Relaxed structures from a DFT study of As on O's site in CeO2 (Fm-3m)

They can include metastable forms and reference structures, such as a clean host or a free molecule. Learned potentials proposed many of the starting structures, and made any amorphous part.

A periodic cell (AsCe39O77, charge +3), relaxed in r2SCAN:
117
Lattice="-8.1565 5.4377 8.1565 -8.1565 -8.1565 5.4377 8.1565 5.4377 8.1565" pbc="T T T"
O -1.383 -1.361 1.296
Ce -2.699 -0.009 2.758
O 1.253 1.299 3.449
O -4.04 -4.032 4.048
O -1.311 -1.295 4.045
O -4.023 -1.336 4.057
O -4.092 1.36 4.075
O -1.403 1.508 4.126
Ce -5.331 -5.316 5.321
Ce -2.691 -2.7 5.433
Ce -5.431 -0.007 5.424
Ce -0.035 -0.009 5.43
Ce -2.769 2.728 5.49
Ce 2.779 2.777 5.451
O 1.357 1.383 6.555
O -6.795 3.991 6.701
O -4.069 -4.076 6.759
O -6.831 -3.962 6.811
O -4.069 -1.362 6.783
O -6.794 -1.329 6.787
O -1.357 -1.349 6.762
O -6.789 1.337 6.774
O -4.073 1.355 6.8
O -1.356 1.352 6.817
O -4.089 4.1 6.814
O -1.352 4.098 6.843
O 1.392 4.109 6.841
O 4.075 4.087 6.773
O -8.888 -6.846 6.895
As -7.09 -6.794 7.093
Ce -5.436 -2.677 8.132
Ce -5.424 2.652 8.141
Ce 0.008 2.739 8.129
Ce -8.153 0.008 8.15
Ce -2.703 -0.01 8.155
Ce -8.392 -4.949 8.382
O 1.365 1.361 9.417
O -4.099 -4.108 9.482
O -4.072 -1.385 9.495
O -1.354 -1.375 9.514
O -9.524 -1.269 9.523
O -6.794 -1.349 9.522
O -6.781 1.338 9.512
O -4.047 1.314 9.512
O -1.319 1.329 9.529
O -9.503 1.401 9.508
O -6.743 3.992 9.474
O -3.974 3.984 9.515
O -1.313 4.063 9.516
O 1.378 4.085 9.512
O 4.081 4.102 9.516
O -6.823 -4.021 9.62
O -9.663 -3.86 9.659
Ce -2.74 -2.72 10.826
Ce -10.847 0.032 10.848
Ce 2.728 2.75 10.829
Ce 0.02 5.417 10.848
Ce -5.421 -0.001 10.864
Ce 0.025 -0.037 10.882
Ce -2.617 2.64 10.857
Ce -8.127 2.705 10.856
Ce -5.189 5.145 10.945
Ce -8.14 -2.605 10.98
O -4.086 -1.358 12.222
O -1.394 -1.44 12.248
O -12.209 -1.315 12.204
O -4.034 1.315 12.234
O -1.308 1.304 12.245
O -9.485 1.403 12.222
O -6.774 1.367 12.227
O 1.404 1.356 12.175
O -1.298 4.052 12.227
O 1.401 4.069 12.222
O -1.376 6.765 12.203
O 1.356 6.778 12.206
O -9.505 -1.318 12.255
O -6.788 -1.326 12.259
O -3.965 3.967 12.271
O -6.728 4.068 12.274
O -4.108 6.725 12.272
Ce -2.731 0.034 13.528
Ce 0.002 8.078 13.499
Ce -10.867 -2.711 13.588
Ce -5.405 -2.708 13.598
Ce -8.15 0.031 13.61
Ce -5.459 2.683 13.627
Ce 0.024 2.757 13.58
Ce -2.68 5.44 13.615
O -1.4 9.415 14.843
O -9.535 -1.364 14.946
O -6.722 -1.351 14.948
O -9.528 1.357 14.934
O -6.82 1.365 14.949
O -4.132 1.375 14.942
O -1.36 6.767 14.937
O -12.345 -1.401 14.951
O -3.842 -1.343 14.952
O -1.48 1.417 14.975
O -6.832 4.099 14.985
O -4.119 4.117 14.952
O -1.374 4.085 14.955
O -4.087 6.826 14.966
Ce -0.068 10.585 16.07
Ce -10.896 -0.022 16.289
Ce -5.424 0.012 16.32
Ce -8.166 2.703 16.316
Ce -2.829 2.83 16.311
Ce -5.465 5.457 16.289
Ce -2.746 8.123 16.314
O -9.544 1.333 17.616
O -6.815 1.349 17.632
O -4.133 1.377 17.676
O -6.8 4.075 17.729
O -4.109 4.111 17.655
O -4.08 6.809 17.66
Ce -5.436 2.722 19.03
O -6.797 4.041 20.512

A periodic cell (AsCe39O77, atomic moments summing to 0.8 μB), relaxed in r2SCAN:
117
Lattice="-8.1565 5.4377 8.1565 -8.1565 -8.1565 5.4377 8.1565 5.4377 8.1565" pbc="T T T"
O -1.405 -1.392 1.313
Ce -2.696 0.026 2.711
O -4.009 -3.99 4.004
O -4.05 -1.312 4.061
O -1.325 -1.315 4.052
O -4.091 1.387 4.087
O -1.406 1.417 4.128
O 1.357 1.364 4.194
Ce -5.296 -5.247 5.254
Ce -2.671 -2.658 5.424
Ce -5.428 0.013 5.432
Ce 2.701 2.71 5.446
Ce 0.014 0.028 5.451
Ce -2.766 2.737 5.493
O -4.033 -4.024 6.743
O -6.832 4.042 6.749
As -6.788 -6.792 6.795
O -6.798 -3.957 6.798
O -6.787 -1.314 6.793
O -4.065 -1.328 6.782
O -1.353 -1.337 6.782
O -6.797 1.364 6.789
O -4.086 1.381 6.815
O -1.372 1.379 6.823
O 1.35 1.368 6.837
O -4.113 4.111 6.836
O -1.389 4.102 6.84
O 1.338 4.09 6.817
O 4.047 4.072 6.777
Ce -5.452 -2.701 8.132
Ce -8.138 0.005 8.157
Ce -2.72 0.005 8.157
Ce -5.452 2.712 8.181
Ce -0.009 2.731 8.163
Ce -2.742 5.451 8.177
Ce -8.297 -5.252 8.341
O -4.111 -4.101 9.475
O -6.797 -1.353 9.523
O -4.086 -1.371 9.5
O -1.372 -1.369 9.49
O -9.512 -1.334 9.522
O -6.787 1.325 9.521
O -4.065 1.338 9.531
O -1.352 1.348 9.532
O -9.508 1.359 9.5
O 1.361 1.373 9.514
O -6.799 3.967 9.515
O -1.347 4.075 9.538
O 1.357 4.095 9.512
O 4.063 4.096 9.495
O -9.583 -4.002 9.598
O -6.831 -4.03 9.565
O -4.035 4.034 9.57
Ce -2.765 -2.727 10.82
Ce -10.83 0.012 10.838
Ce 2.717 2.78 10.83
Ce -8.154 -2.67 10.93
Ce -5.428 -0.002 10.881
Ce 0.015 -0.019 10.862
Ce -8.138 2.715 10.863
Ce -2.671 2.668 10.89
Ce -0.002 5.436 10.871
Ce -5.295 5.256 11.059
O -6.794 -1.351 12.246
O -4.089 -1.377 12.226
O -1.404 -1.408 12.187
O -12.189 -1.306 12.197
O -9.499 -1.335 12.246
O -6.775 1.343 12.242
O -9.484 1.384 12.224
O 1.395 1.416 12.191
O -1.328 4.063 12.246
O 1.381 4.105 12.227
O -1.344 6.783 12.223
O 1.361 6.8 12.224
O -4.05 1.322 12.253
O -1.325 1.324 12.262
O -6.762 4.034 12.279
O -4.01 4 12.308
O -4.034 6.754 12.272
Ce 0.002 8.118 13.54
Ce -5.436 -2.709 13.587
Ce -8.158 0.013 13.599
Ce -2.696 -0.016 13.602
Ce -5.44 2.668 13.639
Ce 0.019 2.733 13.607
Ce -2.675 5.436 13.631
O -9.503 1.374 14.931
O -1.356 6.782 14.948
O -1.425 9.449 14.873
O -12.285 -1.355 14.954
O -9.546 -1.354 14.954
O -6.797 -1.354 14.953
O -4.048 -1.354 14.955
O -1.307 -1.355 14.953
O -6.8 1.353 14.958
O -4.093 1.353 14.973
O -1.405 1.402 15.002
O -6.796 4.074 14.955
O -4.081 4.077 14.975
O -1.353 4.088 14.969
O -4.083 6.787 14.958
Ce -0.141 10.7 16.132
Ce -10.898 -0.002 16.292
Ce -5.436 0 16.32
Ce -8.165 2.717 16.306
Ce -2.762 2.76 16.32
Ce -5.455 5.442 16.313
Ce -2.762 8.124 16.306
O -9.544 1.347 17.632
O -6.807 4.079 17.633
O -6.818 1.358 17.653
O -4.11 1.376 17.693
O -4.083 4.098 17.667
O -4.081 6.808 17.652
Ce -5.456 2.738 19.023
O -6.794 4.088 20.274

A periodic cell (AsCe39O77, charge +2, atomic moments summing to 0.8 μB), relaxed in r2SCAN:
117
Lattice="-8.1565 5.4377 8.1565 -8.1565 -8.1565 5.4377 8.1565 5.4377 8.1565" pbc="T T T"
O -1.403 -1.391 1.317
Ce -2.704 0.018 2.709
O -3.998 -3.926 3.932
O -4.058 -1.289 4.044
O -1.335 -1.325 4.049
O 1.361 1.323 4.055
O -4.088 1.387 4.08
O -1.398 1.407 4.106
Ce -5.324 -5.106 5.129
Ce -2.666 -2.653 5.425
Ce -5.436 0.011 5.42
Ce 2.7 2.692 5.412
Ce -0.007 0.011 5.454
Ce -2.769 2.717 5.469
O -4.021 -4.053 6.709
O -6.801 -4.007 6.74
O 4.04 4.058 6.749
O -9.377 -6.798 6.793
As -6.486 -6.795 6.799
O -6.795 -1.337 6.779
O -4.073 -1.345 6.774
O -1.357 -1.343 6.78
O -6.797 1.365 6.799
O -4.093 1.379 6.812
O -1.376 1.362 6.807
O 1.347 1.354 6.754
O -6.837 4.062 6.793
O -4.116 4.109 6.845
O -1.402 4.086 6.811
O 1.337 4.068 6.775
Ce -5.457 -2.705 8.116
Ce -0.007 2.715 8.135
Ce -2.722 5.389 8.117
Ce -8.141 -0.002 8.152
Ce -2.731 -0.001 8.152
Ce -5.457 2.702 8.187
Ce -8.31 -5.281 8.282
O -6.838 -4.065 9.511
O -4.118 -4.114 9.457
O -6.797 -1.369 9.504
O -4.092 -1.382 9.493
O -1.376 -1.367 9.497
O -9.514 -1.347 9.512
O -6.795 1.334 9.525
O -4.074 1.343 9.529
O -1.356 1.339 9.525
O -9.512 1.351 9.504
O 1.351 1.373 9.453
O -1.34 4.066 9.498
O 1.351 4.102 9.478
O 4.065 4.102 9.467
O -9.574 -4.033 9.562
O -6.8 4.004 9.561
O -4.02 4.053 9.595
Ce -2.769 -2.722 10.837
Ce -10.831 0.002 10.823
Ce 2.71 2.823 10.767
Ce -8.149 -2.69 10.897
Ce -5.436 -0.014 10.883
Ce -0.007 -0.018 10.852
Ce -2.666 2.649 10.878
Ce -8.16 2.683 10.871
Ce -0.024 5.435 10.866
Ce -5.323 5.099 11.174
O 1.359 1.471 12.108
O -9.492 -1.371 12.235
O -6.797 -1.373 12.233
O -4.09 -1.392 12.224
O -1.399 -1.411 12.201
O -12.175 -1.277 12.238
O -9.493 1.363 12.236
O -1.336 4.072 12.223
O 1.365 4.128 12.204
O -4.017 6.71 12.226
O -1.334 6.806 12.221
O 1.36 6.805 12.226
O -6.792 1.305 12.255
O -4.059 1.284 12.26
O -1.337 1.322 12.254
O -3.998 3.921 12.371
O -6.797 3.963 12.353
Ce -5.449 -2.713 13.559
Ce -8.181 -0.001 13.591
Ce -2.706 -0.022 13.594
Ce -0.004 2.751 13.589
Ce -2.673 5.435 13.636
Ce 0.008 8.124 13.562
Ce -5.447 2.61 13.694
O -9.749 -1.362 14.948
O -6.869 -1.362 14.948
O -4.05 -1.362 14.949
O -4.088 6.783 14.921
O -1.357 6.783 14.949
O -1.413 9.469 14.899
O -12.857 -1.356 14.954
O -6.807 1.33 14.982
O -4.093 1.331 14.993
O -9.496 1.366 14.96
O -1.407 1.39 14.988
O -6.806 4.06 15.007
O -4.086 4.067 15.007
O -1.356 4.085 14.954
Ce -0.149 10.721 16.18
Ce -10.88 0.044 16.339
Ce -5.449 -0.013 16.338
Ce -8.164 2.718 16.327
Ce -2.766 2.751 16.331
Ce -5.453 5.437 16.308
Ce -2.764 8.124 16.285
O -4.084 6.807 17.611
O -9.561 1.348 17.651
O -6.82 1.363 17.684
O -4.118 1.375 17.712
O -6.808 4.079 17.706
O -4.089 4.089 17.696
Ce -5.457 2.74 19.048
O -6.794 4.113 20.403

A periodic cell (AsCe39O77, charge +5), relaxed in r2SCAN:
117
Lattice="-8.1565 5.4377 8.1565 -8.1565 -8.1565 5.4377 8.1565 5.4377 8.1565" pbc="T T T"
O -1.387 -1.311 1.298
Ce -2.743 -0.047 2.776
O 1.29 1.442 3.336
O -3.983 -4.051 3.99
O -4.055 -1.368 4.078
O -1.335 -1.31 4.065
O -4.116 1.314 4.11
O -1.435 1.473 4.163
Ce -5.183 -5.401 5.176
Ce -2.694 -2.713 5.446
Ce -5.447 -0.06 5.43
Ce -0.054 -0.049 5.48
Ce 2.766 2.776 5.46
Ce -2.851 2.7 5.566
O 1.334 1.386 6.543
O -4.12 -4.069 6.723
O -6.814 3.935 6.729
O -6.879 -4.809 6.843
O -6.813 -1.651 6.806
O -4.085 -1.368 6.821
O -1.366 -1.366 6.783
O -6.804 1.207 6.786
O -4.114 1.34 6.832
O -1.385 1.334 6.844
O -4.113 4.077 6.839
O 1.396 4.115 6.827
O 4.076 4.088 6.776
O -8.789 -6.729 6.867
O -1.351 4.08 6.878
As -7.023 -6.576 7.008
Ce 0 2.731 8.142
Ce -5.387 -2.698 8.203
Ce -8.155 -0.022 8.151
Ce -2.711 -0.022 8.181
Ce -5.445 2.653 8.169
Ce -2.674 5.419 8.16
Ce -8.577 -5.015 8.576
O 1.363 1.35 9.433
O -4.12 -4.113 9.485
O -4.07 -1.405 9.519
O -1.348 -1.385 9.535
O -9.494 -1.273 9.494
O -6.757 -1.314 9.534
O -4.058 1.311 9.527
O -9.488 1.411 9.498
O -6.791 1.404 9.518
O -3.998 3.985 9.528
O -6.762 4.142 9.491
O -1.324 4.056 9.53
O 1.373 4.075 9.511
O 4.071 4.094 9.532
O -6.902 -3.998 9.585
O -1.324 1.319 9.551
O -9.764 -3.828 9.762
Ce -2.727 -2.725 10.849
Ce -10.796 0.04 10.803
Ce 2.713 2.736 10.822
Ce -5.42 0.02 10.886
Ce 0.034 -0.046 10.873
Ce -2.638 2.641 10.861
Ce -8.13 2.743 10.865
Ce -5.189 5.191 10.933
Ce 0.022 5.414 10.852
Ce -8.123 -2.585 11.001
O -12.145 -1.362 12.144
O -9.477 -1.316 12.249
O -4.069 -1.349 12.247
O -4.029 1.324 12.248
O 1.437 1.347 12.216
O -9.462 1.409 12.219
O -6.769 1.405 12.232
O -1.31 4.019 12.235
O 1.363 4.053 12.236
O -1.386 6.751 12.2
O 1.348 6.761 12.222
O -1.371 -1.447 12.266
O -6.772 -1.311 12.271
O -1.305 1.294 12.273
O -3.987 3.986 12.256
O -6.735 4.136 12.274
O -4.12 6.732 12.25
Ce -2.739 0.031 13.549
Ce -0.04 2.722 13.538
Ce -0.015 8.054 13.511
Ce -5.405 -2.709 13.604
Ce -8.142 0.039 13.615
Ce -5.462 2.696 13.622
Ce -2.694 5.442 13.61
O -12.279 -1.406 14.91
O -9.508 -1.369 14.946
O -9.551 1.349 14.94
O -4.123 1.377 14.942
O -4.129 4.123 14.939
O -1.381 4.085 14.923
O -4.103 6.837 14.947
O -1.369 6.762 14.943
O -1.392 9.42 14.86
O -6.706 -1.359 14.959
O -3.822 -1.346 14.979
O -6.819 1.363 14.958
O -6.846 4.092 14.983
O -1.445 1.421 15.06
Ce -0.055 10.608 16.07
Ce -10.884 -0.029 16.28
Ce -5.434 -0.006 16.329
Ce -8.169 2.687 16.329
Ce -2.85 2.841 16.296
Ce -5.465 5.456 16.285
Ce -2.746 8.126 16.309
O -9.559 1.315 17.627
O -4.105 4.104 17.63
O -4.077 6.802 17.634
O -6.834 1.332 17.651
O -4.168 1.344 17.679
O -6.798 4.063 17.711
Ce -5.445 2.685 18.997
O -6.757 4.007 20.452

A periodic cell (AsCe39O77, charge +4, atomic moments summing to 0.8 μB), relaxed in r2SCAN:
117
Lattice="-8.1565 5.4377 8.1565 -8.1565 -8.1565 5.4377 8.1565 5.4377 8.1565" pbc="T T T"
O -1.381 -1.335 1.281
Ce -2.716 -0.024 2.767
O 1.282 1.338 3.383
O -4.025 -4.042 4.038
O -1.306 -1.295 4.046
O -4.022 -1.35 4.061
O -4.086 1.341 4.085
O -1.394 1.51 4.123
Ce -5.291 -5.344 5.286
Ce -2.686 -2.711 5.436
Ce -5.429 -0.034 5.43
Ce -0.038 -0.022 5.454
Ce -2.779 2.717 5.508
Ce 2.79 2.776 5.468
O 1.36 1.382 6.546
O -6.8 3.958 6.705
O -6.839 -4.166 6.821
O -4.069 -4.087 6.75
O -6.795 -1.434 6.794
O -4.072 -1.375 6.79
O -1.357 -1.356 6.764
O -6.781 1.286 6.78
O -1.359 1.341 6.82
O -4.08 1.351 6.808
O -4.092 4.089 6.822
O 1.399 4.11 6.843
O 4.078 4.087 6.776
O -8.82 -6.821 6.878
O -1.346 4.091 6.852
As -7.065 -6.798 7.068
Ce -5.43 -2.712 8.138
Ce -5.42 2.659 8.143
Ce 0.012 2.734 8.13
Ce -8.146 -0.002 8.153
Ce -2.708 -0.021 8.158
Ce -8.434 -4.954 8.431
O 1.368 1.351 9.415
O -4.105 -4.119 9.479
O -4.077 -1.402 9.491
O -1.355 -1.385 9.515
O -9.512 -1.265 9.518
O -6.784 -1.33 9.523
O -4.047 1.305 9.51
O -1.314 1.319 9.531
O -9.491 1.411 9.51
O -6.775 1.403 9.511
O -3.971 3.971 9.525
O -6.748 4.139 9.484
O -1.309 4.052 9.521
O 1.382 4.076 9.513
O 4.083 4.096 9.523
O -6.839 -4.021 9.622
O -9.684 -3.849 9.688
Ce -2.747 -2.726 10.816
Ce -10.829 0.034 10.838
Ce 2.727 2.74 10.825
Ce -5.419 0.005 10.862
Ce 0.031 -0.047 10.869
Ce -2.606 2.626 10.859
Ce -8.124 2.732 10.86
Ce 0.031 5.401 10.853
Ce -8.133 -2.598 10.99
Ce -5.131 5.152 10.966
O -1.394 -1.456 12.243
O -4.085 -1.356 12.221
O -12.194 -1.327 12.194
O -4.032 1.312 12.232
O 1.418 1.337 12.175
O -9.474 1.409 12.218
O -6.771 1.383 12.223
O -1.282 4.024 12.234
O 1.405 4.046 12.231
O -1.365 6.745 12.204
O 1.366 6.759 12.21
O -9.496 -1.318 12.255
O -6.781 -1.319 12.261
O -1.302 1.285 12.251
O -3.943 3.956 12.281
O -6.71 4.1 12.276
O -4.094 6.715 12.277
Ce -2.747 0.031 13.524
Ce 0.008 8.052 13.493
Ce -10.849 -2.721 13.588
Ce -5.402 -2.71 13.602
Ce -8.143 0.033 13.609
Ce -5.461 2.683 13.628
Ce 0.023 2.713 13.577
Ce -2.659 5.424 13.627
O -1.405 9.396 14.825
O -12.323 -1.415 14.947
O -9.522 -1.372 14.947
O -9.527 1.349 14.933
O -4.131 1.371 14.939
O -1.348 6.752 14.944
O -6.711 -1.357 14.951
O -3.829 -1.349 14.957
O -6.818 1.36 14.952
O -1.48 1.396 14.996
O -6.834 4.094 14.987
O -4.116 4.116 14.954
O -1.365 4.067 14.956
O -4.079 6.826 14.967
Ce -0.084 10.582 16.017
Ce -10.879 -0.029 16.287
Ce -5.422 0.002 16.322
Ce -8.166 2.693 16.319
Ce -2.834 2.827 16.311
Ce -5.458 5.453 16.29
Ce -2.741 8.119 16.317
O -9.544 1.318 17.611
O -6.816 1.335 17.636
O -4.135 1.361 17.678
O -6.796 4.064 17.725
O -4.105 4.103 17.653
O -4.073 6.803 17.657
Ce -5.43 2.705 19.019
O -6.789 4.015 20.496

A periodic cell (AsCe39O77, charge +7), relaxed in r2SCAN:
117
Lattice="-8.1565 5.4377 8.1565 -8.1565 -8.1565 5.4377 8.1565 5.4377 8.1565" pbc="T T T"
O -1.412 -1.395 1.318
Ce -2.749 -0.043 2.773
O 1.367 1.39 3.229
O -3.932 -3.933 3.929
O -4.058 -1.322 4.07
O -1.338 -1.327 4.075
O -4.091 1.334 4.081
O -1.395 1.423 4.12
O -6.79 -6.823 4.924
Ce -5.166 -5.169 5.142
Ce -5.435 -0.049 5.414
Ce -2.661 -2.669 5.464
Ce -0.048 -0.04 5.489
Ce -2.776 2.693 5.486
Ce 2.764 2.791 5.451
O 1.353 1.376 6.491
O -4.043 -4.036 6.734
O -8.667 -6.796 6.796
As -6.798 -6.795 6.795
O -6.807 -4.925 6.768
O -6.792 -1.665 6.783
O -1.347 -1.353 6.784
O -4.072 -1.34 6.814
O -6.768 1.22 6.801
O -1.365 1.342 6.816
O -4.092 1.377 6.805
O -6.848 3.972 6.781
O -4.1 4.083 6.83
O -1.381 4.088 6.835
O 1.363 4.102 6.794
O 4.023 4.098 6.768
Ce -5.39 2.669 8.119
Ce -0.003 2.743 8.107
Ce -2.689 5.384 8.115
Ce -5.389 -2.667 8.196
Ce -8.154 0.001 8.156
Ce -2.72 0.001 8.157
Ce -8.429 -5.142 8.424
O 1.332 1.356 9.375
O -4.099 -4.08 9.483
O -6.848 -3.97 9.533
O -4.09 -1.374 9.51
O -9.496 -1.313 9.49
O -1.362 -1.341 9.497
O -6.768 -1.218 9.511
O -4.073 1.341 9.498
O -9.497 1.359 9.54
O -1.347 1.353 9.532
O -6.793 1.666 9.531
O -1.346 4.075 9.49
O 1.349 4.093 9.484
O 4.052 4.091 9.507
O -6.806 4.929 9.543
O -4.043 4.038 9.58
O -9.661 -3.929 9.661
Ce -2.776 -2.691 10.826
Ce -10.805 0.002 10.807
Ce -0.047 0.042 10.827
Ce -2.661 2.671 10.848
Ce 2.699 2.787 10.773
Ce -8.135 -2.617 10.943
Ce -5.436 0.051 10.899
Ce -8.201 2.706 10.947
Ce -0.004 5.42 10.855
Ce -5.167 5.172 11.169
O 1.41 1.378 12.129
O -9.49 -1.35 12.247
O -1.396 -1.422 12.196
O -12.183 -1.316 12.199
O -6.787 -1.326 12.249
O -4.092 -1.333 12.23
O -4.058 1.323 12.243
O -1.339 1.328 12.238
O -1.305 4.05 12.216
O 1.356 4.076 12.21
O -1.334 6.79 12.223
O 1.37 6.768 12.223
O -9.46 1.39 12.254
O -6.801 1.364 12.259
O -6.747 4.063 12.342
O -4.027 6.754 12.27
O -3.934 3.935 12.382
Ce -2.748 0.043 13.54
Ce -0.045 2.733 13.522
Ce 0.019 8.057 13.528
Ce -5.433 -2.697 13.575
Ce -8.162 0.02 13.617
Ce -5.457 2.653 13.695
Ce -2.648 5.437 13.662
O -1.506 9.368 14.809
O -1.341 4.08 14.929
O -13.085 -1.358 14.952
O -9.761 -1.359 14.955
O -6.796 -1.357 14.953
O -3.834 -1.36 14.953
O -6.807 1.348 14.985
O -4.104 1.348 14.961
O -9.502 1.365 14.979
O -1.412 1.396 14.998
O -4.097 4.105 15
O -4.096 6.822 14.955
O -1.34 6.752 14.981
O -6.824 4.082 15.094
Ce -0.273 10.581 16.046
Ce -5.433 -0.019 16.331
Ce -2.79 2.788 16.315
Ce -5.439 5.439 16.313
Ce -2.79 8.089 16.313
Ce -10.845 0.056 16.355
Ce -8.157 2.696 16.362
O -9.537 1.353 17.635
O -4.098 6.77 17.626
O -6.793 1.337 17.676
O -4.134 1.342 17.703
O -4.095 4.055 17.67
O -6.8 4.066 17.978
Ce -5.393 2.65 19.018

A periodic cell (AsCe39O77, charge +6, atomic moments summing to 0.9 μB), relaxed in r2SCAN:
117
Lattice="-8.1565 5.4377 8.1565 -8.1565 -8.1565 5.4377 8.1565 5.4377 8.1565" pbc="T T T"
O -1.402 -1.336 1.304
Ce -2.757 -0.063 2.783
O 1.328 1.407 3.27
O -3.962 -4.03 3.975
O -4.059 -1.368 4.084
O -1.338 -1.32 4.074
O -4.105 1.309 4.113
O -1.412 1.458 4.147
Ce -5.155 -5.359 5.154
Ce -5.445 -0.065 5.432
Ce -2.685 -2.709 5.457
Ce -0.056 -0.065 5.503
Ce 2.775 2.772 5.474
Ce -2.838 2.688 5.559
O 1.334 1.378 6.529
O -4.105 -4.06 6.726
O -6.82 3.92 6.733
O -8.738 -6.771 6.83
O -6.848 -4.871 6.802
O -6.809 -1.67 6.806
O -4.082 -1.362 6.828
O -1.364 -1.374 6.794
O -6.797 1.194 6.793
O -4.112 1.346 6.835
O -1.385 1.327 6.841
O -4.115 4.072 6.845
O 1.387 4.108 6.82
O 4.063 4.083 6.783
O -1.363 4.075 6.873
As -6.993 -6.617 6.962
Ce -0.003 2.727 8.139
Ce -5.379 -2.688 8.21
Ce -8.155 -0.022 8.154
Ce -2.713 -0.024 8.186
Ce -5.434 2.655 8.163
Ce -2.684 5.404 8.154
Ce -8.556 -5.04 8.562
O 1.354 1.342 9.424
O -4.117 -4.114 9.489
O -4.074 -1.404 9.524
O -1.352 -1.386 9.537
O -9.493 -1.29 9.493
O -6.76 -1.296 9.534
O -4.063 1.309 9.526
O -9.488 1.395 9.51
O -6.792 1.467 9.524
O -3.999 3.977 9.54
O -1.33 4.051 9.523
O 1.364 4.071 9.506
O 4.06 4.084 9.534
O -6.772 4.27 9.506
O -6.895 -4.009 9.565
O -1.327 1.314 9.556
O -9.745 -3.856 9.748
Ce -2.742 -2.728 10.847
Ce -10.788 0.027 10.799
Ce 2.706 2.739 10.814
Ce -5.428 0.024 10.894
Ce 0.014 -0.038 10.88
Ce -2.638 2.632 10.862
Ce -8.148 2.74 10.891
Ce 0.011 5.407 10.852
Ce -8.125 -2.593 10.998
Ce -5.166 5.164 10.987
O -12.142 -1.365 12.144
O -4.081 -1.353 12.248
O 1.437 1.348 12.197
O -9.456 1.402 12.228
O -6.776 1.397 12.242
O -1.309 4.015 12.232
O 1.359 4.052 12.233
O -1.38 6.746 12.206
O 1.353 6.752 12.223
O -1.385 -1.46 12.255
O -9.478 -1.329 12.252
O -6.778 -1.317 12.271
O -4.037 1.314 12.252
O -1.311 1.286 12.273
O -3.972 3.96 12.29
O -6.737 4.12 12.305
O -4.103 6.725 12.268
Ce -2.754 0.023 13.545
Ce -0.041 2.724 13.53
Ce -0.011 8.033 13.509
Ce -5.415 -2.711 13.604
Ce -8.15 0.031 13.619
Ce -5.466 2.68 13.649
Ce -2.685 5.429 13.629
O -1.421 9.387 14.844
O -12.412 -1.404 14.92
O -1.374 4.067 14.926
O -9.577 -1.376 14.95
O -6.732 -1.366 14.961
O -3.823 -1.358 14.981
O -9.545 1.342 14.953
O -6.819 1.352 14.971
O -4.117 1.363 14.953
O -6.844 4.082 15.031
O -4.126 4.112 14.957
O -1.364 6.743 14.954
O -4.103 6.826 14.958
O -1.426 1.39 15.057
Ce -0.108 10.566 16.05
Ce -10.889 -0.02 16.3
Ce -5.436 -0.018 16.333
Ce -8.172 2.676 16.349
Ce -2.843 2.823 16.302
Ce -5.46 5.443 16.304
Ce -2.759 8.106 16.315
O -9.559 1.308 17.629
O -4.104 4.081 17.64
O -4.082 6.784 17.637
O -6.826 1.323 17.659
O -4.163 1.333 17.695
O -6.799 4.053 17.803
Ce -5.433 2.663 19.014
O -6.762 4.003 20.613

A periodic cell (AsCe20O39, charge +5), relaxed in r2SCAN:
60
Lattice="-2.7188 5.4377 8.1565 8.1565 5.4377 2.7188 -8.1565 5.4377 -2.7188" pbc="T T T"
O -4.739 6.91 -1.215
As -6.502 7.065 -1.02
Ce -2.583 2.621 -0.03
Ce -2.77 8.187 0.047
Ce -5.203 4.972 0.185
O -6.734 6.885 0.74
O -4.134 9.462 1.325
O -1.315 4.227 1.398
O 1.352 6.578 1.365
O -4.096 6.694 1.406
O -1.375 6.893 1.367
O -1.384 9.54 1.354
O 1.425 9.45 1.399
O 1.455 3.371 1.482
O -3.899 3.905 1.463
Ce 2.759 5.455 2.736
Ce 0.022 8.136 2.735
Ce -5.436 8.21 2.708
Ce -2.673 10.862 2.71
Ce -2.756 5.581 2.785
Ce -0.411 2.999 2.949
O 4.181 6.699 4.029
O -4.057 9.511 4.044
O 1.225 4.126 4.136
O 1.442 6.801 4.091
O -4.094 6.864 4.102
O -1.32 6.882 4.129
O 6.944 6.858 4.119
O -9.519 9.531 4.13
O -6.78 9.538 4.113
O 1.424 9.482 4.104
O -1.312 9.581 4.065
O -4.023 12.19 4.085
O -1.519 4.25 4.239
O -1.387 12.329 4.158
Ce -2.677 8.182 5.45
Ce -5.378 10.776 5.375
Ce -0.053 10.939 5.359
Ce 0.02 5.507 5.524
Ce 2.848 8.053 5.453
Ce -2.839 13.617 5.53
O 1.45 9.653 6.641
O 1.287 12.304 6.575
O -4.021 6.755 6.796
O 1.473 6.837 6.839
O -6.668 9.481 6.832
O -3.998 9.487 6.783
O 4.046 9.515 6.85
O -1.294 9.652 6.771
O -4.332 12.211 6.819
O -1.487 12.289 6.831
O -1.291 6.875 6.908
Ce 0.215 8.407 7.776
Ce 2.746 10.929 8.131
Ce -2.823 10.96 8.111
Ce -0.012 13.569 8.12
Ce -2.758 16.207 8.11
O 1.373 9.571 9.404
O 1.376 12.26 9.453
O 4.047 9.501 9.566
